Relaxed structures: Cs2SnCl6

In Cs2SnCl6, every Cl atom was replaced by Br or I. Each began in the structure of Cs2SnCl6, and the atoms and the lattice relaxed within its symmetry.

Cs2SnCl6 (Fm-3m), relaxed in PBE (VASP):
{"group": "Fm-3m", "cell": {"a": 10.735}, "sites": [["Cl", "24e", 0, 0, 0.2308], ["Cs", "8c", 0.25, 0.25, 0.25], ["Sn", "4a", 0, 0, 0]]}

Cs2SnCl6 (Fm-3m), relaxed in PW91 (GPAW):
{"group": "Fm-3m", "cell": {"a": 10.703}, "sites": [["Cl", "24e", 0, 0, 0.2311], ["Cs", "8c", 0.25, 0.25, 0.25], ["Sn", "4a", 0, 0, 0]]}

Cs2SnCl6 (Fm-3m), relaxed in LDA (SIESTA):
{"group": "Fm-3m", "cell": {"a": 9.876}, "sites": [["Cl", "24e", 0, 0, 0.2492], ["Cs", "8c", 0.25, 0.25, 0.25], ["Sn", "4a", 0, 0, 0]]}

Cs2SnBr6 (Fm-3m), relaxed in PBE (VASP):
{"group": "Fm-3m", "cell": {"a": 11.25}, "sites": [["Br", "24e", 0, 0, 0.2362], ["Cs", "8c", 0.25, 0.25, 0.25], ["Sn", "4a", 0, 0, 0]]}

Cs2SnBr6 (Fm-3m), relaxed in PW91 (GPAW):
{"group": "Fm-3m", "cell": {"a": 11.227}, "sites": [["Br", "24e", 0, 0, 0.2364], ["Cs", "8c", 0.25, 0.25, 0.25], ["Sn", "4a", 0, 0, 0]]}

Cs2SnBr6 (Fm-3m), relaxed in LDA (SIESTA):
{"group": "Fm-3m", "cell": {"a": 10.376}, "sites": [["Br", "24e", 0, 0, 0.2529], ["Cs", "8c", 0.25, 0.25, 0.25], ["Sn", "4a", 0, 0, 0]]}

Cs2SnI6 (Fm-3m), relaxed in PBE (VASP):
{"group": "Fm-3m", "cell": {"a": 12.047}, "sites": [["Cs", "8c", 0.25, 0.25, 0.25], ["I", "24e", 0, 0, 0.2416], ["Sn", "4a", 0, 0, 0]]}

Cs2SnI6 (Fm-3m), relaxed in PW91 (GPAW):
{"group": "Fm-3m", "cell": {"a": 12.011}, "sites": [["Cs", "8c", 0.25, 0.25, 0.25], ["I", "24e", 0, 0, 0.2422], ["Sn", "4a", 0, 0, 0]]}

Cs2SnI6 (Fm-3m), relaxed in LDA (SIESTA):
{"group": "Fm-3m", "cell": {"a": 11.182}, "sites": [["Cs", "8c", 0.25, 0.25, 0.25], ["I", "24e", 0, 0, 0.2558], ["Sn", "4a", 0, 0, 0]]}

Cs2SnBr6 (Fm-3m), held on the lattice of Cs2SnCl6, relaxed in PBE (VASP):
{"group": "Fm-3m", "cell": {"a": 10.735}, "sites": [["Br", "24e", 0, 0, 0.2459], ["Cs", "8c", 0.25, 0.25, 0.25], ["Sn", "4a", 0, 0, 0]]}

Cs2SnBr6 (Fm-3m), held on the lattice of Cs2SnCl6, relaxed in PW91 (GPAW):
{"group": "Fm-3m", "cell": {"a": 10.703}, "sites": [["Br", "24e", 0, 0, 0.2464], ["Cs", "8c", 0.25, 0.25, 0.25], ["Sn", "4a", 0, 0, 0]]}

Cs2SnBr6 (Fm-3m), held on the lattice of Cs2SnCl6, relaxed in r2SCAN (VASP):
{"group": "Fm-3m", "cell": {"a": 10.458}, "sites": [["Br", "24e", 0, 0, 0.2492], ["Cs", "8c", 0.25, 0.25, 0.25], ["Sn", "4a", 0, 0, 0]]}

Cs2SnBr6 (Fm-3m), held on the lattice of Cs2SnCl6, relaxed in LDA (SIESTA):
{"group": "Fm-3m", "cell": {"a": 9.876}, "sites": [["Br", "24e", 0, 0, 0.2607], ["Cs", "8c", 0.25, 0.25, 0.25], ["Sn", "4a", 0, 0, 0]]}
